Crystal record: Ba2Pd2SeS3 (P-1)

This crystal was built from BaPdS2 (Cmcm) by replacing 25% of the S by Se in an ordered pattern, then rearranging the Se and S atoms into a pattern of space group P-1.

Method
We optimised the atoms and lattice with plane-wave r2SCAN in VASP, keeping the symmetry. We then ran the hybrid HSE12 (VASP) on the result.

Computing times, on virtual CPUs of a shared Intel Xeon server
Method | k-points | One run
r2SCAN (VASP) | 4×3×3 | not given
r2SCAN (GPAW) | 4×3×3 | 18 min on 8 CPUs
HSE12 (VASP) | 2×2×2 | not given
One run is the wall time to compute the 16-atom cell from scratch, at fixed geometry with those k-points, plus any analysis of its bands, orbitals and charges, which differs between methods.

The formation energy's elemental references include the S8 molecule. HSE12 is a refit of the screened hybrid HSE06, with more exact exchange.

Properties
Property | r2SCAN | HSE12
Band gap (eV) | 0.47 | 1.72
Formation energy (eV/atom) | −1.430 | n/a
Volume per atom (Å³) | 26.59 | n/a
Harmonic-mean electron mass (m_e) | 0.566 | n/a

In r2SCAN the gap is direct in this ordered cell; the valence edge is mainly Pd d; the conduction edge is mainly Pd d and S p. HLE16 in the program VASP disagrees on the harmonic-mean electron mass, giving 0.761 m_e. The hybrid HSE06 in the program VASP has no result, as it relaxes the crystal to another structure.

Stability
At 0 K, the machine-learned potential MACE-MPA-0+D3(BJ) finds no imaginary vibration in a supercell of 32 atoms.

Structure
The crystal is triclinic (P-1). Its primitive cell in extended XYZ format, in Å:
16
Lattice="-3.7786 -5.7761 0.0811 -2.6159 5.8104 -5.7346 2.7292 -5.7187 -5.6961" pbc="T T T"
Se 0.052 -1.938 -7.152
Se -3.665 -3.615 -9.913
S 0.002 -1.846 -1.448
S -3.729 -3.798 -4.186
S -1.573 -0.667 -10.063
S -1.706 -0.738 -4.269
S -2.04 -4.885 -7.003
S -2.021 -4.906 -1.366
Pd -3.696 -5.664 -8.492
Pd -3.753 -5.71 -2.777
Pd -3.752 -5.726 0.061
Pd 0.025 0.082 -5.696
Ba -3.239 -1.947 -6.98
Ba -0.466 -7.624 -7.153
Ba -3.104 2.113 -4.389
Ba -0.532 -3.739 -4.179